Mn5Sn3 (P63/mcm)

Mn5Sn3 was derived from Mn5Si3 (P63/mcm) by replacing Si by Sn.

How was it computed?
GPAW relaxed the cell in PBE, with GPAW's PBE PAW data sets, plane waves to 550 eV, Gaussian smearing of 0.1 eV. That geometry also served for MS2 (VASP). A copy was also relaxed with the machine-learned potential PET-OMat-S.

Computing times, on virtual CPUs of a shared server
Method | k-points | One run
PBE (GPAW) | 5×5×7 | 3.1 min on 8 CPUs
MS2 (VASP) | 5×5×7 | not given
PET-OMat-S | n/a | under 1 s on 1 CPU
One run is the wall time to compute the 16-atom cell from scratch, at fixed geometry with those k-points, plus any analysis of its bands, orbitals and charges, which differs between methods.

The density of states is a broadened average over interpolated bands, and can be 20% or more from the value at the Fermi level itself. The formation energy's elemental references include antiferromagnetic fcc Mn. The spins were started parallel, and another order may lie lower.

Where are the atoms?
The crystal is hexagonal (P63/mcm). Its primitive cell in extended XYZ format, in Å:
16
Lattice="7.7192 0 0 -3.8596 6.6851 0 0 0 5.2402" pbc="T T T"
Sn 3.051 0 3.93
Sn 1.525 2.642 1.31
Sn -2.334 4.043 1.31
Sn -1.525 2.642 3.93
Sn 2.334 4.043 3.93
Sn 4.668 0 1.31
Mn -2.978 5.158 3.93
Mn -0.882 1.527 1.31
Mn 2.978 5.158 1.31
Mn 5.956 0 3.93
Mn 0.882 1.527 3.93
Mn 1.763 0 1.31
Mn 0 4.457 2.62
Mn 3.86 2.228 0
Mn 3.86 2.228 2.62
Mn 0 4.457 0

What is known of its stability?
At 0 K, PET-OMat-S finds no imaginary vibration in a supercell of 32 atoms. In PBE it is unstable against its elements.

What does the calculation predict?
Formation energy (eV/atom): PBE gives 0.211, PET-OMat-S gives 0.170
Spin moment per atom (μB): PBE gives 1.87, MS2 gives 2.00
Volume per atom (Å³): PBE gives 16.90, PET-OMat-S gives 17.18
Bulk modulus (GPa): PET-OMat-S gives 61
Density of states within 0.4 eV of E_F (states/eV per atom): PBE gives 0.67, MS2 gives 0.55

It has no band gap in PBE, and the states at the Fermi level are mainly Mn d.